Computed properties of Zr6AuBi2 (P-62m)

Zr6AuBi2 was built from Zr6CuBi2 (P-62m) by replacing Cu by Au.

Method
r2SCAN: meta-GGA DFT (our DFT code), gave the structure
HSE06: hybrid DFT (our DFT code), relaxed for itself
PBEsol: plane-wave DFT (our DFT code), relaxed for itself
SevenNet-0: machine-learned potential, relaxed for itself

Computing times, on virtual CPUs of a shared Intel Xeon server
Method | k-points | One run
r2SCAN (our DFT code) | 5×5×8 | 3.1 min on 1 CPU
PBEsol (our DFT code) | 5×5×8 | 2.1 min on 1 CPU
LAK (VASP) | 5×5×8 | not given
r2SCAN-L (VASP) | 5×5×8 | not given
HSE06 (our DFT code) | 5×5×8 | 2 min on 16 CPUs
SevenNet-0 | n/a | under 1 s on 1 CPU
One run is the wall time to compute the 9-atom cell from scratch, at fixed geometry with those k-points, plus any analysis of its bands, orbitals and charges, which differs between methods.

HSE06 tends to make a metal's bands too wide and its moments too large, so a GGA is often nearer to measurement. The density of states is a broadened average over interpolated bands, and can be 20% or more from the value at the Fermi level itself.

Structure
The crystal is hexagonal (P-62m). Its primitive cell in extended XYZ format, in Å:
9
Lattice="7.9089 0 0 -3.9544 6.8493 0 0 0 3.8338" pbc="T T T"
Au 0 0 1.917
Zr 1.589 2.753 1.917
Zr 4.73 0 1.917
Zr -2.365 4.096 1.917
Zr 2.968 5.141 0
Zr 1.973 0 0
Zr -0.986 1.708 0
Bi 3.954 2.283 0
Bi 0 4.566 0

Stability
At 0 K, r2SCAN finds no imaginary vibration at the zone centre, though SevenNet-0 finds it unstable, with imaginary vibration in a supercell of 18 atoms (down to 29i cm⁻¹).

Properties
Formation energy (eV/atom): r2SCAN gives −0.469, HSE06 gives −0.479, PBEsol gives −0.444, SevenNet-0 gives −0.352
Volume per atom (Å³): r2SCAN gives 23.08, HSE06 gives 22.82, PBEsol gives 22.37, SevenNet-0 gives 23.45
Bulk modulus (GPa): PBEsol gives 118, SevenNet-0 gives 95
Density of states at E_F (states/eV per atom): r2SCAN gives 0.61, HSE06 gives 0.48, PBEsol gives 0.67
Shear modulus (GPa): PBEsol gives 55, SevenNet-0 gives 13
Debye temperature from elasticity (K): PBEsol gives 283, SevenNet-0 gives 142

It has no band gap in r2SCAN, and the states at the Fermi level are mainly Zr d. It has none in HSE06 either.